Relaxed structures: BaCaRuO4

Biaxial strain was applied to BaCaRuO4 in the (001) plane. Positive strain is tensile. The atoms and the rest of the lattice relaxed, so that the only stress is the imposed one.

BaCaRuO4 (I4mm), -1% biaxial strain in the (001) plane, relaxed in PBEsol (Quantum ESPRESSO):
{"group": "I4mm", "cell": {"a": 3.82, "c": 12.853}, "sites": [["Ba", "2a", 0, 0, 0.3489], ["Ca", "2a", 0, 0, 0.6438], ["O", "2a", 0, 0, 0.1568], ["O", "2a", 0, 0, 0.8327], ["O", "4b", 0, 0.5, 0.0085], ["Ru", "2a", 0, 0, 0.0008]]}

BaCaRuO4 (I4mm), -2% biaxial strain in the (001) plane, relaxed in PBEsol (Quantum ESPRESSO):
{"group": "I4mm", "cell": {"a": 3.781, "c": 12.936}, "sites": [["Ba", "2a", 0, 0, 0.3484], ["Ca", "2a", 0, 0, 0.6438], ["O", "2a", 0, 0, 0.1565], ["O", "2a", 0, 0, 0.8331], ["O", "4b", 0, 0.5, 0.0087], ["Ru", "2a", 0, 0, 0.0009]]}

BaCaRuO4 (I4mm), -3% biaxial strain in the (001) plane, relaxed in PBEsol (Quantum ESPRESSO):
{"group": "I4mm", "cell": {"a": 3.743, "c": 13.018}, "sites": [["Ba", "2a", 0, 0, 0.3479], ["Ca", "2a", 0, 0, 0.6437], ["O", "2a", 0, 0, 0.1563], ["O", "2a", 0, 0, 0.8336], ["O", "4b", 0, 0.5, 0.0088], ["Ru", "2a", 0, 0, 0.0009]]}

BaCaRuO4 (I4mm), -3% biaxial strain in the (001) plane, other dimensions held, relaxed in PBEsol (Quantum ESPRESSO):
{"group": "I4mm", "cell": {"a": 3.743, "c": 12.769}, "sites": [["Ba", "2a", 0, 0, 0.3484], ["Ca", "2a", 0, 0, 0.645], ["O", "2a", 0, 0, 0.1571], ["O", "2a", 0, 0, 0.8312], ["O", "4b", 0, 0.5, 0.0089], ["Ru", "2a", 0, 0, 0.0005]]}
